Lu2Pt3PdGa2 (P3m1)

This crystal was derived from Y2Pt3PdGa2 (P3m1) by replacing Y by Lu.

The geometry is from r2SCAN (our DFT code, 500 eV cutoff) under symmetry constraints. Single-point runs followed with the hybrid HSE06 (our DFT code). Values from PBEsol (VASP) and the machine-learned potential MACE-MPA-0 follow a separate relaxation.

Computing times, on virtual CPUs of a shared AMD EPYC server
Method | k-points | One run
r2SCAN (our DFT code) | 10×10×4 | 1.8 min on 1 CPU
r2SCAN (VASP) | 10×10×4 | not given
PBEsol (VASP) | 10×10×4 | not given
MS-B86bl (VASP) | 10×10×4 | not given
r2SCAN+SOC (our DFT code) | 10×10×4 | 4.1 min on 8 CPUs
HSE06 (our DFT code) | 8×8×3 | 72 s on 6 CPUs
HISS (our DFT code) | 8×8×3 | 74 s on 6 CPUs
MACE-MPA-0 | n/a | under 1 s on 1 CPU
One run is the wall time to compute the 8-atom cell from scratch, at fixed geometry with those k-points, plus any analysis of its bands, orbitals and charges, which differs between methods.

HSE06 tends to make a metal's bands too wide and its moments too large, so a GGA is often nearer to measurement. The density of states is a broadened average over interpolated bands, and can be 20% or more from the value at the Fermi level itself. The k-mesh alone can make changes of about 3% in the density of states, so its trend here is hardly resolved.

Trigonal, P3m1 (No. 156), with a = 4.316 Å, c = 8.927 Å
Ga 1c (2/3, 1/3, 0.250), 1c (2/3, 1/3, 0.756)
Lu 1a (0, 0, 0), 1b (1/3, 2/3, 0.497)
Pd 1a (0, 0, 0.664)
Pt 1a (0, 0, 0.338), 1b (1/3, 2/3, 0.162), 1b (1/3, 2/3, 0.832)

Method | Formation energy (eV/atom) | Volume per atom (Å³) | Bulk modulus (GPa) | Density of states at E_F (states/eV per atom)
r2SCAN | −1.102 | 18.00 | n/a | 0.52
HSE06 | n/a | n/a | n/a | 0.42
PBEsol | −1.013 | 17.71 | n/a | 0.53
MACE-MPA-0 | −1.058 | 18.38 | 123 | n/a

It has no band gap in r2SCAN. It has none in HSE06 or HISS either.

At 0 K, MACE-MPA-0 finds no imaginary vibration in a supercell of 32 atoms.